Relaxed structures: Hf2ZrC3

In Hf2ZrC3, one C atom in 15 (site 2 of 2) was replaced by B, N or S. All runs used one cell of 30 atoms, in which the atoms and the lattice relaxed.

Hf2ZrC3 (Immm), relaxed in PBE (VASP):
{"group": "Immm", "cell": {"a": 3.3, "b": 4.668, "c": 9.903}, "sites": [["C", "2d", 0, 0.5, 0], ["C", "4j", 0, 0.5, 0.3315], ["Hf", "4i", 0, 0, 0.3334], ["Zr", "2a", 0, 0, 0]]}

B substituting for C (site 2 of 2) in Hf2ZrC3 (Immm), 1 in 15, relaxed in PBE (VASP):
30
Lattice="-4.9618 -2.339 -4.9615 -4.9618 -2.339 4.9615 -6.6165 4.6798 0" pbc="T T T"
C -6.607 -2.336 -3.289
Hf -9.931 0.048 -3.309
Hf -6.614 -0.009 -3.307
C -9.926 2.333 -3.289
Hf -4.96 -2.335 -1.651
C -11.581 0.006 -1.67
C -8.263 0.008 -1.668
C -4.962 0.001 -1.681
Hf -8.239 -2.347 -1.625
Hf -8.27 2.34 -1.65
Zr -9.922 -4.673 -0.003
C -13.225 -2.331 -0.005
C -9.924 -2.338 0.008
C -6.622 -2.346 -0.005
Zr -13.232 0.001 -0.003
Zr -9.925 -0.003 -0.003
Zr -6.642 0.009 -0.025
Zr -3.282 -0.008 -0.025
C -9.922 2.335 -0.001
C -6.619 2.346 -0.001
Hf -8.272 -2.329 1.654
C -11.577 0.009 1.673
C -8.279 -0.002 1.673
B -4.962 0.001 1.665
Hf -11.571 2.294 1.653
Hf -8.27 2.34 1.654
C -6.622 -2.346 3.293
Hf -9.926 -0.003 3.311
Hf -6.647 0.009 3.336
C -9.922 2.336 3.291

N substituting for C (site 2 of 2) in Hf2ZrC3 (Immm), 1 in 15, relaxed in PBE (VASP):
30
Lattice="-4.9443 -2.3286 -4.9445 -4.9443 -2.3286 4.9445 -6.5948 4.6623 0" pbc="T T T"
C -6.604 -2.326 -3.28
Hf -9.889 0.011 -3.296
Hf -6.595 0 -3.298
C -9.891 2.324 -3.279
C -11.533 -0.007 -1.67
C -8.24 -0.003 -1.666
C -4.945 0.001 -1.658
Hf -8.239 -2.33 -1.648
Hf -4.942 -2.326 -1.647
Hf -8.242 2.333 -1.649
Zr -9.886 -4.655 0
C -9.889 -2.327 -0.009
C -6.592 -2.323 0.001
Zr -13.187 0.004 0.001
Zr -9.893 0 0
Zr -6.599 0.003 -0.004
Zr -3.291 0 -0.004
C -9.896 2.343 0.002
C -6.589 2.322 0.002
C -3.298 2.326 0.001
Hf -8.239 -2.326 1.647
Hf -11.54 2.326 1.648
Hf -8.242 2.333 1.647
C -11.538 0.013 1.666
C -8.231 0 1.665
N -4.945 0.001 1.678
C -6.594 -2.323 3.279
Hf -9.892 0 3.298
Hf -6.595 0.004 3.297
C -9.896 2.344 3.275

S substituting for C (site 2 of 2) in Hf2ZrC3 (Immm), 1 in 15, relaxed in PBE (VASP):
30
Lattice="-4.9907 -2.3527 -4.9914 -4.9907 -2.3527 4.9914 -6.657 4.7111 0" pbc="T T T"
C -8.334 0.007 -4.978
C -6.655 -2.352 -3.309
Hf -6.654 -0.015 -3.328
Hf -10.007 0.157 -3.33
C -9.987 2.372 -3.309
Hf -4.981 -2.336 -1.656
C -11.649 0 -1.68
C -8.329 0.008 -1.694
C -4.992 0.002 -1.686
Hf -8.32 2.357 -1.665
Hf -8.21 -2.376 -1.572
Zr -6.754 0.027 -0.089
Zr -3.229 -0.024 -0.089
Zr -9.972 -4.687 -0.009
C -9.982 -2.351 0.003
C -6.64 -2.357 0.013
Zr -13.311 0.005 0.002
Zr -9.993 -0.015 -0.009
C -9.983 2.36 -0.003
C -6.657 2.355 -0.003
Hf -8.319 -2.334 1.663
C -11.644 -0.01 1.682
C -8.319 0.003 1.683
S -4.992 0.002 1.684
Hf -11.624 2.205 1.662
Hf -8.32 2.357 1.664
C -6.644 -2.357 3.297
Hf -9.993 -0.013 3.335
C -9.982 2.362 3.311
Hf -6.764 0.027 3.42
